Relaxed structures: ScAuIn5

A uniaxial stress strained ScAuIn5 along [001]. Positive strain is tensile. Indices refer to the conventional cell of the ordered crystal (P4/mmm). The atoms and the rest of the lattice relaxed, so that the only stress is the imposed one.

ScAuIn5 (P4/mmm), relaxed in r2SCAN:
{"group": "P4/mmm", "cell": {"a": 4.752, "c": 7.259}, "sites": [["Au", "1b", 0, 0, 0.5], ["In", "1c", 0.5, 0.5, 0], ["In", "4i", 0, 0.5, 0.2829], ["Sc", "1a", 0, 0, 0]]}

ScAuIn5 (P4/mmm), relaxed in PBEsol:
{"group": "P4/mmm", "cell": {"a": 4.714, "c": 7.208}, "sites": [["Au", "1b", 0, 0, 0.5], ["In", "1c", 0.5, 0.5, 0], ["In", "4i", 0, 0.5, 0.2822], ["Sc", "1a", 0, 0, 0]]}

ScAuIn5 (P4/mmm), relaxed in r2SCAN+D3(BJ)-ATM:
{"group": "P4/mmm", "cell": {"a": 4.726, "c": 7.231}, "sites": [["Au", "1b", 0, 0, 0.5], ["In", "1c", 0.5, 0.5, 0], ["In", "4i", 0, 0.5, 0.2826], ["Sc", "1a", 0, 0, 0]]}

ScAuIn5 (P4/mmm), -1% uniaxial strain along [001], relaxed in r2SCAN:
{"group": "P4/mmm", "cell": {"a": 4.77, "c": 7.187}, "sites": [["Au", "1b", 0, 0, 0.5], ["In", "1c", 0.5, 0.5, 0], ["In", "4i", 0, 0.5, 0.2826], ["Sc", "1a", 0, 0, 0]]}

ScAuIn5 (P4/mmm), -1% uniaxial strain along [001], relaxed in PBEsol:
{"group": "P4/mmm", "cell": {"a": 4.732, "c": 7.135}, "sites": [["Au", "1b", 0, 0, 0.5], ["In", "1c", 0.5, 0.5, 0], ["In", "4i", 0, 0.5, 0.2819], ["Sc", "1a", 0, 0, 0]]}

ScAuIn5 (P4/mmm), -1% uniaxial strain along [001], relaxed in r2SCAN+D3(BJ)-ATM:
{"group": "P4/mmm", "cell": {"a": 4.745, "c": 7.159}, "sites": [["Au", "1b", 0, 0, 0.5], ["In", "1c", 0.5, 0.5, 0], ["In", "4i", 0, 0.5, 0.2824], ["Sc", "1a", 0, 0, 0]]}

ScAuIn5 (P4/mmm), -2% uniaxial strain along [001], relaxed in r2SCAN:
{"group": "P4/mmm", "cell": {"a": 4.787, "c": 7.115}, "sites": [["Au", "1b", 0, 0, 0.5], ["In", "1c", 0.5, 0.5, 0], ["In", "4i", 0, 0.5, 0.2824], ["Sc", "1a", 0, 0, 0]]}

ScAuIn5 (P4/mmm), -2% uniaxial strain along [001], relaxed in PBEsol:
{"group": "P4/mmm", "cell": {"a": 4.75, "c": 7.063}, "sites": [["Au", "1b", 0, 0, 0.5], ["In", "1c", 0.5, 0.5, 0], ["In", "4i", 0, 0.5, 0.2816], ["Sc", "1a", 0, 0, 0]]}

ScAuIn5 (P4/mmm), -2% uniaxial strain along [001], relaxed in r2SCAN+D3(BJ)-ATM:
{"group": "P4/mmm", "cell": {"a": 4.762, "c": 7.086}, "sites": [["Au", "1b", 0, 0, 0.5], ["In", "1c", 0.5, 0.5, 0], ["In", "4i", 0, 0.5, 0.2821], ["Sc", "1a", 0, 0, 0]]}

ScAuIn5 (P4/mmm), -3% uniaxial strain along [001], relaxed in r2SCAN:
{"group": "P4/mmm", "cell": {"a": 4.805, "c": 7.042}, "sites": [["Au", "1b", 0, 0, 0.5], ["In", "1c", 0.5, 0.5, 0], ["In", "4i", 0, 0.5, 0.2821], ["Sc", "1a", 0, 0, 0]]}

ScAuIn5 (P4/mmm), -3% uniaxial strain along [001], relaxed in PBEsol:
{"group": "P4/mmm", "cell": {"a": 4.769, "c": 6.991}, "sites": [["Au", "1b", 0, 0, 0.5], ["In", "1c", 0.5, 0.5, 0], ["In", "4i", 0, 0.5, 0.2812], ["Sc", "1a", 0, 0, 0]]}

ScAuIn5 (P4/mmm), -3% uniaxial strain along [001], relaxed in r2SCAN+D3(BJ)-ATM:
{"group": "P4/mmm", "cell": {"a": 4.779, "c": 7.014}, "sites": [["Au", "1b", 0, 0, 0.5], ["In", "1c", 0.5, 0.5, 0], ["In", "4i", 0, 0.5, 0.2819], ["Sc", "1a", 0, 0, 0]]}

ScAuIn5 (P4/mmm), -3% uniaxial strain along [001], other dimensions held, relaxed in r2SCAN:
{"group": "P4/mmm", "cell": {"a": 4.752, "c": 7.042}, "sites": [["Au", "1b", 0, 0, 0.5], ["In", "1c", 0.5, 0.5, 0], ["In", "4i", 0, 0.5, 0.2819], ["Sc", "1a", 0, 0, 0]]}

ScAuIn5 (P4/mmm), -3% uniaxial strain along [001], other dimensions held, relaxed in PBEsol:
{"group": "P4/mmm", "cell": {"a": 4.714, "c": 6.991}, "sites": [["Au", "1b", 0, 0, 0.5], ["In", "1c", 0.5, 0.5, 0], ["In", "4i", 0, 0.5, 0.2811], ["Sc", "1a", 0, 0, 0]]}

ScAuIn5 (P4/mmm), -3% uniaxial strain along [001], other dimensions held, relaxed in r2SCAN+D3(BJ)-ATM:
{"group": "P4/mmm", "cell": {"a": 4.726, "c": 7.014}, "sites": [["Au", "1b", 0, 0, 0.5], ["In", "1c", 0.5, 0.5, 0], ["In", "4i", 0, 0.5, 0.2817], ["Sc", "1a", 0, 0, 0]]}
